Relaxed structures: LiHg2AlSe4

One point defect at a time was put into LiHg2AlSe4: Hg-on-Li antisite; Al interstitial. The perfect cell has 40 atoms. Its lattice was held, and the atoms relaxed.

A neutral Hg-on-Li antisite in LiHg2AlSe4 (I-4), 40-atom cell, relaxed in r2SCAN:
{"group": "I-4", "cell": {"a": 13.21, "c": 11.914}, "sites": [["Al", "2d", 0, 0.5, 0.75], ["Al", "8g", 0.0989, 0.7996, 0.2509], ["Hg", "2a", 0, 0, 0], ["Hg", "2b", 0, 0, 0.5], ["Hg", "2c", 0, 0.5, 0.25], ["Hg", "8g", 0.1008, 0.3085, 0.0065], ["Hg", "8g", 0.106, 0.7969, 0.7452], ["Li", "8g", 0.1006, 0.2989, 0.499], ["Se", "8g", 0.0354, 0.6387, 0.6275], ["Se", "8g", 0.0391, 0.1609, 0.372], ["Se", "8g", 0.0613, 0.15, 0.867], ["Se", "8g", 0.0634, 0.6608, 0.129], ["Se", "8g", 0.2377, 0.2378, 0.6273]]}

A neutral Hg-on-Li antisite in LiHg2AlSe4 (I-4), 40-atom cell, relaxed in PBEsol:
{"group": "I-4", "cell": {"a": 13.095, "c": 11.884}, "sites": [["Al", "2b", 0, 0, 0.5], ["Al", "8g", 0.0985, 0.2994, 0.0005], ["Hg", "2a", 0, 0, 0], ["Hg", "2c", 0, 0.5, 0.25], ["Hg", "2d", 0, 0.5, 0.75], ["Hg", "8g", 0.1013, 0.8086, 0.7563], ["Hg", "8g", 0.1055, 0.297, 0.4961], ["Li", "8g", 0.1007, 0.7986, 0.2489], ["Se", "8g", 0.0354, 0.1402, 0.377], ["Se", "8g", 0.0405, 0.6604, 0.1225], ["Se", "8g", 0.0602, 0.6508, 0.6183], ["Se", "8g", 0.0629, 0.1594, 0.878], ["Se", "8g", 0.2377, 0.7388, 0.377]]}

A neutral Al interstitial in LiHg2AlSe4 (I-4), 40-atom cell, relaxed in r2SCAN:
41
Lattice="8.8614 -2.9538 -5.9571 -8.8614 2.9538 -5.9571 2.9538 8.8614 5.9571" pbc="T T T"
Hg 3.083 0.195 -9.044
Al -0.006 2.821 -9.014
Se 1.487 4.083 -7.595
Se -1.336 1.524 -7.516
Se 4.528 1.777 -7.468
Hg -0.211 5.8 -6.851
Hg 5.822 -0.066 -6.076
Li -2.755 2.906 -5.996
Hg 0.171 -0.012 -5.841
Li 2.868 2.868 -5.812
Li 2.962 8.41 -5.809
Se -1.675 4.771 -4.727
Se -7.648 4.354 -4.55
Se 7.519 1.295 -4.438
Se 4.202 4.493 -4.419
Se -4.032 1.598 -4.344
Se 1.491 6.831 -4.281
Se 1.623 1.411 -4.209
Hg 5.673 2.743 -3.153
Al -3.047 5.935 -3.154
Hg 0.093 8.909 -3.125
Al 2.888 -0.122 -2.941
Al 0.08 5.181 -2.939
Al 3.246 5.987 -2.832
Hg -0.365 2.788 -2.354
Se -1.315 6.884 -1.78
Se 7.131 4.655 -1.739
Se 4.377 1.113 -1.497
Se 4.639 7.387 -1.541
Se -4.315 10.331 -1.475
Se -1.708 0.815 -1.134
Se 1.889 5.076 -1.125
Hg 2.837 2.784 -0.204
Li 5.857 5.854 0.068
Hg -2.633 8.767 0.118
Li -0.092 5.95 0.233
Se 4.441 4.333 1.455
Se 7.166 7.378 1.542
Se 1.242 7.516 1.564
Hg 2.962 5.993 2.891
Al -0.062 8.865 3.034

A neutral Al interstitial in LiHg2AlSe4 (I-4), 40-atom cell, relaxed in PBEsol:
41
Lattice="8.7841 -2.928 -5.9422 -8.7841 2.928 -5.9422 2.928 8.7841 5.9422" pbc="T T T"
Hg 3.079 0.206 -9.053
Al -0.002 2.811 -9.002
Se 1.481 4.069 -7.569
Se -1.327 1.497 -7.512
Se 4.472 1.759 -7.442
Hg -0.221 5.741 -6.692
Hg 5.784 -0.052 -6.059
Li -2.74 2.864 -6.014
Hg 0.184 -0.011 -5.86
Li 2.815 2.822 -5.8
Li 2.935 8.314 -5.786
Se -1.648 4.646 -4.666
Se -7.575 4.31 -4.563
Se 7.44 1.303 -4.443
Se -4.028 1.554 -4.39
Se 4.176 4.442 -4.446
Se 1.451 6.771 -4.29
Se 1.544 1.434 -4.179
Hg 5.652 2.745 -3.115
Al -3.022 5.882 -3.143
Hg 0.079 8.831 -3.134
Al 2.852 -0.104 -2.95
Al 0.104 5.129 -2.866
Al 3.237 5.943 -2.849
Hg -0.332 2.738 -2.29
Se -1.317 6.875 -1.756
Se 7.074 4.599 -1.724
Se 4.635 7.343 -1.554
Se 4.344 1.122 -1.501
Se -4.28 10.231 -1.472
Se -1.703 0.797 -1.12
Se 1.913 5.077 -1.081
Hg 2.818 2.769 -0.193
Li 5.803 5.807 0.053
Hg -2.647 8.681 0.094
Li -0.106 5.913 0.226
Se 4.401 4.303 1.433
Se 7.101 7.324 1.509
Se 1.268 7.438 1.535
Hg 2.921 5.915 2.906
Al -0.053 8.771 3.001
